Relaxed structures: Fe2CoCu

In Fe2CoCu, every Cu atom was replaced by Ag or Pt. Each began in the structure of Fe2CoCu, and the atoms and the lattice relaxed within its symmetry.

Fe2CoPt (Pmmm), held on the lattice of Fe2CoCu, spin-polarized, relaxed in PBEsol (VASP):
{"group": "Pmmm", "cell": {"a": 2.484, "b": 3.559, "c": 4.958}, "sites": [["Co", "1f", 0.5, 0.5, 0], ["Fe", "2q", 0, 0, 0.2303], ["Pt", "1h", 0.5, 0.5, 0.5]]}
